Computed properties of RuNb2N3 (I4/mmm)

RuNb2N3 was built from TiNb2N3 (I4/mmm; itself made from NbN by substitution) by replacing Ti by Ru.

We optimised the atoms and lattice with plane-wave PBE in VASP, keeping the symmetry. For comparison we relaxed it with the machine-learned potential MACE-MPA-0.

Computing times, on virtual CPUs of a shared server
Method | k-points | One run
PBE (VASP) | 12×12×12 | 2.6 min on 1 CPU
SCAN (VASP) | 12×12×12 | 3.5 min on 2 CPUs
MACE-MPA-0 | n/a | under 1 s on 1 CPU
One run is the wall time to compute the 6-atom cell from scratch, at fixed geometry with those k-points, plus any analysis of its bands, orbitals and charges, which differs between methods.

A machine-learned potential finds that this structure, once disturbed, distorts and gains at least 146 meV per atom. The density of states is a broadened average over interpolated bands, and can be 20% or more from the value at the Fermi level itself.

The crystal is tetragonal, I4/mmm (No. 139), with a = 3.122 Å, c = 13.169 Å. Its sites are N 4e (0, 0, 0.3319), 2a (0, 0, 0); Ru 2b (0, 0, 1/2); Nb 4e (0, 0, 0.1528).

At 0 K, MACE-MPA-0 finds it unstable, with imaginary vibration at the zone centre (down to 171i cm⁻¹).

Property | Method and value
Formation energy (eV/atom) | PBE gives −0.458, MACE-MPA-0 gives −0.506
Volume per atom (Å³) | PBE gives 10.69, MACE-MPA-0 gives 10.69
Bulk modulus (GPa) | MACE-MPA-0 gives 350
Density of states at E_F (states/eV per atom) | PBE gives 0.51

It has no band gap in PBE, and the states at the Fermi level are mainly Nb d and Ru d. Local-orbital PBE in the program SIESTA disagrees on the formation energy, giving −0.634 eV/atom.